Relaxed structures: Y5GaAl4

Films of Y5GaAl4 were cut with (110) or (101) faces. Each has the bulk's composition, and bare surfaces. Indices refer to the conventional cell of the ordered crystal (P4/mmm). On the cubic axes of the simpler crystal in which Al and Ga aren't told apart, (110) is of the type {110} and (101) is of the type {510}. The in-plane lattice was held at the bulk's, and all atoms relaxed.

The (101) surface of Y5GaAl4 (P4/mmm), 10.5 Å film, relaxed in r2SCAN:
30
Lattice="18.3612 0 0 0 3.5928 0 0 0 22.7743" pbc="T T F"
Y 10.331 0 6.639
Al 1.595 1.796 6.696
Y 13.968 0 7.27
Al 4.935 1.796 7.288
Y 17.705 0 7.499
Ga 8.157 1.796 7.467
Y 2.946 0 8.687
Al 11.924 1.796 8.683
Al 15.694 1.796 9.117
Y 6.425 0 9.213
Al 0.58 1.796 9.713
Y 9.743 0 9.94
Y 13.549 0 10.758
Al 4.315 1.796 10.848
Y 16.955 0 11.387
Ga 7.775 1.796 11.387
Al 11.234 1.796 11.927
Y 2 0 12.016
Y 5.806 0 12.834
Al 14.969 1.796 13.062
Y 9.124 0 13.561
Al 18.216 1.796 13.657
Y 12.603 0 14.088
Al 3.626 1.796 14.091
Y 16.205 0 15.275
Ga 7.392 1.796 15.307
Y 1.581 0 15.504
Al 10.614 1.796 15.487
Y 5.218 0 16.135
Al 13.954 1.796 16.079

The (101) surface of Y5GaAl4 (P4/mmm), 10.5 Å film, relaxed in PBEsol:
30
Lattice="18.1611 0 0 0 3.5539 0 0 0 22.7743" pbc="T T F"
Y 10.249 0 6.662
Al 1.625 1.777 6.723
Y 13.843 0 7.286
Al 4.858 1.777 7.323
Ga 8.093 1.777 7.523
Y 17.526 0 7.578
Y 2.909 0 8.732
Al 11.808 1.777 8.671
Al 15.51 1.777 9.146
Y 6.358 0 9.237
Al 0.59 1.777 9.775
Y 9.645 0 9.938
Y 13.386 0 10.745
Al 4.279 1.777 10.849
Y 16.77 0 11.387
Ga 7.69 1.777 11.387
Al 11.101 1.777 11.926
Y 1.994 0 12.029
Y 5.734 0 12.837
Al 14.79 1.777 12.999
Y 9.022 0 13.538
Al 18.03 1.777 13.628
Y 12.471 0 14.042
Al 3.572 1.777 14.103
Y 16.014 0 15.196
Ga 7.286 1.777 15.251
Y 1.537 0 15.488
Al 10.522 1.777 15.451
Y 5.131 0 16.112
Al 13.754 1.777 16.052
